HfIrNiSi2 (I-4m2)

HfIrNiSi2 was built from HfCoNiSi2 (I-4m2; itself made from Co2HfSi2 by substitution) by replacing Co by Ir.

Structure relaxed by PBE in the program VASP. Relaxed separately: the machine-learned potential SevenNet-0.

Computing times, on virtual CPUs of a shared server
Method | k-points | One run
PBE (VASP) | 10×10×10 | 1.7 min on 1 CPU
SCAN (VASP) | 10×10×10 | 9.9 min on 2 CPUs
SevenNet-0 | n/a | under 1 s on 1 CPU
One run is the wall time to compute the 5-atom cell from scratch, at fixed geometry with those k-points, plus any analysis of its bands, orbitals and charges, which differs between methods.

The density of states is a broadened average over interpolated bands, and can be 20% or more from the value at the Fermi level itself. The properties listed below are for a state with no moment on Ni.

The crystal is tetragonal (I-4m2). Its primitive cell in extended XYZ format, in Å:
5
Lattice="0 -3.8053 0 -3.8053 0 0 1.9026 -1.9026 -5.0484" pbc="T T T"
Si -1.903 -1.903 -1.14
Si 0 -3.805 -3.908
Ir -1.903 -3.805 -2.524
Ni 0 -1.903 -2.524
Hf 0 0 0

Formation energy (eV/atom): PBE gives −0.776, SevenNet-0 gives −0.816
Volume per atom (Å³): PBE gives 14.62, SevenNet-0 gives 14.67
Bulk modulus (GPa): SevenNet-0 gives 203
Density of states at E_F (states/eV per atom): PBE gives 0.56

It has no band gap in PBE, and the states at the Fermi level are mainly Ni d, Ir d and Hf d.

At 0 K, SevenNet-0 finds no imaginary vibration in a supercell of 40 atoms.